Relaxed structures: Cu3SbTe4

In Cu3SbTe4, every Cu atom was replaced by Li or Ag. Each began in the structure of Cu3SbTe4, and the atoms and the lattice relaxed within its symmetry.

Cu3SbTe4 (I-42m), relaxed in optB88-vdW (VASP):
{"group": "I-42m", "cell": {"a": 6.138, "c": 12.188}, "sites": [["Cu", "2a", 0, 0, 0], ["Cu", "4d", 0, 0.5, 0.25], ["Sb", "2b", 0, 0, 0.5], ["Te", "8i", 0.2282, 0.2282, 0.8637]]}

Cu3SbTe4 (I-42m), relaxed in BEEF-vdW (VASP):
{"group": "I-42m", "cell": {"a": 6.194, "c": 12.316}, "sites": [["Cu", "2a", 0, 0, 0], ["Cu", "4d", 0, 0.5, 0.25], ["Sb", "2b", 0, 0, 0.5], ["Te", "8i", 0.2306, 0.2306, 0.8646]]}

Cu3SbTe4 (I-42m), relaxed in r2SCAN+D3(BJ) (our DFT code):
{"group": "I-42m", "cell": {"a": 6.039, "c": 11.998}, "sites": [["Cu", "2a", 0, 0, 0], ["Cu", "4d", 0, 0.5, 0.25], ["Sb", "2b", 0, 0, 0.5], ["Te", "8i", 0.2297, 0.2297, 0.8642]]}

Cu3SbTe4 (I-42m), relaxed in HSE06 (our DFT code):
{"group": "I-42m", "cell": {"a": 6.1, "c": 12.108}, "sites": [["Cu", "2a", 0, 0, 0], ["Cu", "4d", 0, 0.5, 0.25], ["Sb", "2b", 0, 0, 0.5], ["Te", "8i", 0.2377, 0.2377, 0.8663]]}

Cu3SbTe4 (I-42m), relaxed in HSE12s (our DFT code):
{"group": "I-42m", "cell": {"a": 6.118, "c": 12.13}, "sites": [["Cu", "2a", 0, 0, 0], ["Cu", "4d", 0, 0.5, 0.25], ["Sb", "2b", 0, 0, 0.5], ["Te", "8i", 0.2402, 0.2402, 0.867]]}

Cu3SbTe4 (I-42m), relaxed in AM05 (SIESTA):
{"group": "I-42m", "cell": {"a": 6.071, "c": 12.043}, "sites": [["Cu", "2a", 0, 0, 0], ["Cu", "4d", 0, 0.5, 0.25], ["Sb", "2b", 0, 0, 0.5], ["Te", "8i", 0.2267, 0.2267, 0.8628]]}

Li3SbTe4 (I-42m), relaxed in HSE06 (our DFT code):
{"group": "I-42m", "cell": {"a": 6.486, "c": 12.242}, "sites": [["Li", "2a", 0, 0, 0], ["Li", "4d", 0, 0.5, 0.25], ["Sb", "2b", 0, 0, 0.5], ["Te", "8i", 0.2414, 0.2414, 0.3698]]}

Li3SbTe4 (I-42m), relaxed in HSE12s (our DFT code):
{"group": "I-42m", "cell": {"a": 6.484, "c": 12.237}, "sites": [["Li", "2a", 0, 0, 0], ["Li", "4d", 0, 0.5, 0.25], ["Sb", "2b", 0, 0, 0.5], ["Te", "8i", 0.2409, 0.2409, 0.3701]]}

Li3SbTe4 (I-42m), relaxed in AM05 (SIESTA):
{"group": "I-42m", "cell": {"a": 6.56, "c": 12.051}, "sites": [["Li", "2a", 0, 0, 0], ["Li", "4d", 0, 0.5, 0.25], ["Sb", "2b", 0, 0, 0.5], ["Te", "8i", 0.2425, 0.2425, 0.3661]]}

Ag3SbTe4 (I-42m), relaxed in PBEsol (our DFT code):
{"group": "I-42m", "cell": {"a": 6.375, "c": 12.581}, "sites": [["Ag", "2a", 0, 0, 0], ["Ag", "4d", 0, 0.5, 0.25], ["Sb", "2b", 0, 0, 0.5], ["Te", "8i", 0.2451, 0.2451, 0.8705]]}

Ag3SbTe4 (I-42m), relaxed in optB88-vdW (VASP):
{"group": "I-42m", "cell": {"a": 6.492, "c": 12.793}, "sites": [["Ag", "2a", 0, 0, 0], ["Ag", "4d", 0, 0.5, 0.25], ["Sb", "2b", 0, 0, 0.5], ["Te", "8i", 0.2466, 0.2466, 0.871]]}

Ag3SbTe4 (I-42m), relaxed in BEEF-vdW (VASP):
{"group": "I-42m", "cell": {"a": 6.592, "c": 12.96}, "sites": [["Ag", "2a", 0, 0, 0], ["Ag", "4d", 0, 0.5, 0.25], ["Sb", "2b", 0, 0, 0.5], ["Te", "8i", 0.2482, 0.2482, 0.3727]]}

Ag3SbTe4 (I-42m), relaxed in r2SCAN+D3(BJ) (our DFT code):
{"group": "I-42m", "cell": {"a": 6.415, "c": 12.645}, "sites": [["Ag", "2a", 0, 0, 0], ["Ag", "4d", 0, 0.5, 0.25], ["Sb", "2b", 0, 0, 0.5], ["Te", "8i", 0.2497, 0.2497, 0.3723]]}

Ag3SbTe4 (I-42m), relaxed in HSE06 (our DFT code):
{"group": "I-42m", "cell": {"a": 6.483, "c": 12.744}, "sites": [["Ag", "2a", 0, 0, 0], ["Ag", "4d", 0, 0.5, 0.25], ["Sb", "2b", 0, 0, 0.5], ["Te", "8i", 0.2447, 0.2447, 0.3738]]}

Ag3SbTe4 (I-42m), relaxed in HSE12s (our DFT code):
{"group": "I-42m", "cell": {"a": 6.497, "c": 12.743}, "sites": [["Ag", "2a", 0, 0, 0], ["Ag", "4d", 0, 0.5, 0.25], ["Sb", "2b", 0, 0, 0.5], ["Te", "8i", 0.2432, 0.2432, 0.3743]]}

Ag3SbTe4 (I-42m), relaxed in AM05 (SIESTA):
{"group": "I-42m", "cell": {"a": 6.41, "c": 12.634}, "sites": [["Ag", "2a", 0, 0, 0], ["Ag", "4d", 0, 0.5, 0.25], ["Sb", "2b", 0, 0, 0.5], ["Te", "8i", 0.2437, 0.2437, 0.8699]]}
